Er2MnGe3 (Fddd)

The starting structure is that of LiBa2Ge3 (Fddd), with Ba replaced by Er, and Li replaced by Mn.

Method
VASP relaxed the atoms and the lattice in PBE, with PBE PAW potentials (Mn_pv, Ge_d, Er_3), a 520 eV cutoff, Gaussian smearing of 0.1 eV and 4×4×4 k-points along the computed cell's own vectors. The spins are collinear and spin–orbit coupling is left out, so no moment has an orbital part. An atom's moment is the part within a sphere round it, so the atoms' moments needn't add up to the cell's. In a test, such moments on V to Ni lay typically 0.2 to 0.4 μB from measured ordered moments. In a test, a search of spin orders like the one below ended with antiparallel spins for three in four known antiferromagnets, and with parallel ones for seven in eight ferromagnets.

Computing times, on virtual CPUs of a shared server
Method | k-points | Work | Runs | Total CPU time
PBE (VASP) | 4×4×4 | 1 cell of 24 atoms, relaxed | 8 | 16 h
A total includes any relaxation, mostly from another method's geometry, and further runs for band edges, spin states, other properties or references, whose cells and meshes can differ.

A machine-learned potential finds that the relaxed structure, once disturbed, distorts and gains about 49 meV per atom or more. The 4f electrons of Er are frozen in the core, as in Er³⁺, so no computed moment includes theirs. By Hund's rules the free ion has 9 μB, from spin and orbit together, and a crystal's field can lower that. The PBE formation energy is against the pure elements, each relaxed by the same method, and has no fitted corrections. In a test on known compounds, such values lay typically 0.05 eV per atom from measured enthalpies, and over 0.18 in one case of ten. It doesn't show whether the crystal is stable against other compounds.

Structure
The crystal is orthorhombic (Fddd). Its 24-atom cell in JSON:
{"lattice_angstrom": [[0.0, 7.3621, 7.695], [4.2309, 0.0, 7.695], [4.2309, 7.3621, 0.0]], "species": ["Mn", "Mn", "Mn", "Mn", "Ge", "Ge", "Ge", "Ge", "Ge", "Ge", "Ge", "Ge", "Ge", "Ge", "Ge", "Ge", "Er", "Er", "Er", "Er", "Er", "Er", "Er", "Er"], "fractional": [[0.6671, 0.3329, 0.6671], [0.3329, 0.6671, 0.3329], [0.5829, 0.9171, 0.5829], [0.9171, 0.5829, 0.9171], [0.1655, 0.823, 0.6619], [0.3496, 0.6619, 0.823], [0.6619, 0.3496, 0.1655], [0.823, 0.1655, 0.3496], [0.0769, 0.4231, 0.0769], [0.4231, 0.0769, 0.4231], [0.1731, 0.8269, 0.1731], [0.8269, 0.1731, 0.8269], [0.427, 0.0845, 0.9004], [0.5881, 0.9004, 0.0845], [0.9004, 0.5881, 0.427], [0.0845, 0.427, 0.5881], [0.3761, 0.3761, 0.6239], [0.6239, 0.6239, 0.3761], [0.8739, 0.8739, 0.6261], [0.6261, 0.6261, 0.8739], [0.1241, 0.1241, 0.8759], [0.8759, 0.8759, 0.1241], [0.1259, 0.1259, 0.3741], [0.3741, 0.3741, 0.1259]]}

Spin moments in μB, without the 4f electrons of Er, in the same order of atoms:
PBE: 2.72 −2.72 −2.72 2.72 0.03 −0.03 0.03 −0.03 −0.02 0.02 0.02 −0.02 0.03 −0.03 0.03 −0.03 0.00 0.00 0.00 0.00 0.00 0.00 0.00 0.00

Results
Property | Method and value
Net spin moment of the 24-atom cell, without the 4f electrons of Er | PBE gives 0.00 μB
Formation energy | PBE gives −0.506 eV/atom
Volume | PBE gives 19.97 Å³ per atom

In PBE the state given has antiparallel spins that cancel, and no gap or one of under 0.1 eV. Its spins started with sizes of 4 μB on Mn. The crystal was first relaxed from a start with parallel spins, and two other patterns of signs were then tried at that geometry. The lower lay 68 meV per atom of Mn below the first state, so it was relaxed in its turn and is the one given. The first had parallel spins, with a net moment of 11.61 μB for this cell. An order that wasn't tried may lie lower. The relaxation kept the symmetry of the atoms and their starting spins. Any distortions of under 0.02 Å were then averaged out.